Crystal record: Au8SiGeO8 (P-4)

Au8SiGeO8 was built from Ag4SiO4 (P42/n) by replacing Ag by Au, then replacing 50% of the Si by Ge in an ordered pattern.

How was it computed?
We optimised the atoms and lattice with plane-wave r2SCAN in VASP, keeping the symmetry. We then ran the hybrid HSE06 (VASP) on the result. For comparison we relaxed it with PBEsol (GPAW).

Computing times, on virtual CPUs of a shared Intel Xeon server
Method | k-points | One run
r2SCAN (VASP) | 3×3×4 | not given
PBEsol (GPAW) | 3×3×4 | 4.6 min on 2 CPUs
r2SCAN+D3(BJ) (GPAW) | 3×3×4 | 21 min on 8 CPUs
r2SCAN0 (VASP) | 2×2×2 | not given
HSE06 (VASP) | 2×2×2 | not given
One run is the wall time to compute the 18-atom cell from scratch, at fixed geometry with those k-points, plus any analysis of its bands, orbitals and charges, which differs between methods.

What does the calculation predict?
Property | Method and value
Band gap (eV) | r2SCAN gives 0.69, HSE06 gives 1.53, PBEsol gives 0.35
Formation energy (eV/atom) | r2SCAN gives −0.684, PBEsol gives −0.514
Volume per atom (Å³) | r2SCAN gives 15.30, PBEsol gives 15.26
Bulk modulus (GPa) | r2SCAN gives 87, PBEsol gives 87

In r2SCAN the gap is indirect; the valence edge is mainly Au d and O p. In VASP, PBEsol gives a formation energy of −0.584 eV/atom (while in GPAW it gives −0.514 eV/atom). r2SCAN0 typically makes a semiconductor's gap 0.7 eV too wide. The hybrid r2SCAN0 in the program VASP disagrees on the band gap, giving 2.44 eV. The machine-learned potential SevenNet-l3i5+D3(BJ) has no result, as it relaxes the crystal to another structure.

What is known of its stability?
At 0 K, PBEsol finds no imaginary vibration at the zone centre.

Where are the atoms?
Tetragonal, P-4 (No. 81), with a = 7.128 Å, c = 5.420 Å
O 4h (0.068, 0.799, 0.173), 4h (0.560, 0.315, 0.337)
Ge 1a (0, 0, 0)
Si 1d (1/2, 1/2, 1/2)
Au 4h (0.392, 0.184, 0.077), 4h (0.113, 0.325, 0.423)